Relaxed structures: Tl2CrF6

Films of Tl2CrF6 were cut with (11-20) or (10-11) faces. Each has the bulk's composition, and bare surfaces. Indices refer to the conventional cell of the ordered crystal (P-3m1). The in-plane lattice was held at the bulk's, and all atoms relaxed.

The (11-20) surface of Tl2CrF6 (P-3m1), 8.7 Å film, spin-polarized, relaxed in r2SCAN:
27
Lattice="4.7632 0 0 0 10.1435 0 0 0 21.4112" pbc="T T F"
F 1.094 4.34 6.594
F 3.669 5.804 6.594
F 3.801 3.455 7.843
Cr 0 5.072 7.756
F 0.962 6.688 7.843
Tl 1.563 1.989 7.935
Tl 3.201 8.155 7.935
F 1.025 4.35 9.147
F 3.738 5.794 9.147
F 3.731 0.732 9.409
F 1.033 9.412 9.409
Cr 0 0 10.706
F 1.014 1.584 10.706
Tl 3.483 3.442 10.706
Tl 1.281 6.702 10.706
F 3.749 8.559 10.706
F 3.731 0.732 12.002
F 1.033 9.412 12.002
F 1.025 4.35 12.264
F 3.738 5.794 12.264
Tl 1.563 1.989 13.476
Tl 3.201 8.155 13.476
F 3.801 3.455 13.569
F 0.962 6.688 13.569
Cr 0 5.072 13.655
F 1.094 4.34 14.817
F 3.669 5.804 14.817

The (11-20) surface of Tl2CrF6 (P-3m1), 8.7 Å film, spin-polarized, relaxed in PBEsol:
27
Lattice="4.8119 0 0 0 10.0147 0 0 0 21.4112" pbc="T T F"
F 1.072 4.248 6.592
F 3.74 5.767 6.592
Cr 0 5.007 7.767
F 3.835 3.434 7.867
F 0.977 6.581 7.867
Tl 1.582 1.946 7.991
Tl 3.23 8.069 7.991
F 1.029 4.275 9.157
F 3.783 5.74 9.157
F 3.776 0.742 9.388
F 1.035 9.272 9.388
Cr 0 0 10.706
F 1.012 1.565 10.706
Tl 3.561 3.4 10.706
Tl 1.251 6.615 10.706
F 3.8 8.449 10.706
F 3.776 0.742 12.023
F 1.035 9.272 12.023
F 1.029 4.275 12.254
F 3.783 5.74 12.254
Tl 1.582 1.946 13.42
Tl 3.23 8.069 13.42
F 3.835 3.434 13.544
F 0.977 6.581 13.544
Cr 0 5.007 13.644
F 1.072 4.248 14.819
F 3.74 5.767 14.819

The (10-11) surface of Tl2CrF6 (P-3m1), 10.4 Å film, spin-polarized, relaxed in r2SCAN:
27
Lattice="7.5484 -0.0294 0 -2.2508 5.4066 0 0 0 22.4697" pbc="T T F"
F 3.532 0.035 6.546
F 2.513 2.482 6.546
F 4.882 2.033 7.488
Cr 3.181 1.324 7.718
Tl 4.007 4.84 7.731
F 1.457 0.607 8.038
Tl 0.075 3.203 7.974
F 3.806 0.187 9.041
F 2.815 2.569 9.041
F 6.477 1.29 9.984
F 5.479 3.687 9.984
F 0.309 3.3 10.828
Tl 1.84 0.766 11.013
Cr 6.167 2.567 11.235
Tl 2.946 4.398 11.456
F 4.477 1.864 11.642
F 6.855 1.447 12.486
F 5.857 3.844 12.486
F 1.971 2.595 13.429
F 0.98 4.977 13.429
F 3.329 4.558 14.432
Tl 4.711 1.961 14.496
Tl 0.779 0.324 14.739
Cr 1.605 3.84 14.751
F -0.096 3.132 14.982
F 2.273 2.683 15.924
F 1.254 5.129 15.924

The (10-11) surface of Tl2CrF6 (P-3m1), 10.4 Å film, spin-polarized, relaxed in PBEsol:
27
Lattice="7.5224 0 0 -2.2222 5.3379 0 0 0 22.4697" pbc="T T F"
F 2.424 2.45 6.53
F 1.224 5.332 6.53
F 4.775 1.988 7.482
Cr 3.109 1.294 7.712
Tl 3.91 4.759 7.765
F 1.42 0.591 8.034
Tl 0.104 3.175 7.987
F 3.742 0.131 9.023
F 2.73 2.563 9.023
F 6.49 1.272 9.97
F 5.475 3.71 9.97
F 0.303 3.258 10.868
Tl 1.759 0.732 11.006
Cr 6.156 2.563 11.235
Tl 3.031 4.393 11.463
F 4.487 1.868 11.602
F 6.837 1.416 12.5
F 5.822 3.854 12.5
F 2.059 2.562 13.447
F 1.047 4.994 13.447
F 3.369 4.534 14.435
Tl 4.686 1.951 14.482
Tl 0.879 0.366 14.704
Cr 1.681 3.831 14.758
F 0.015 3.138 14.987
F 2.366 2.675 15.94
F 1.343 5.132 15.94
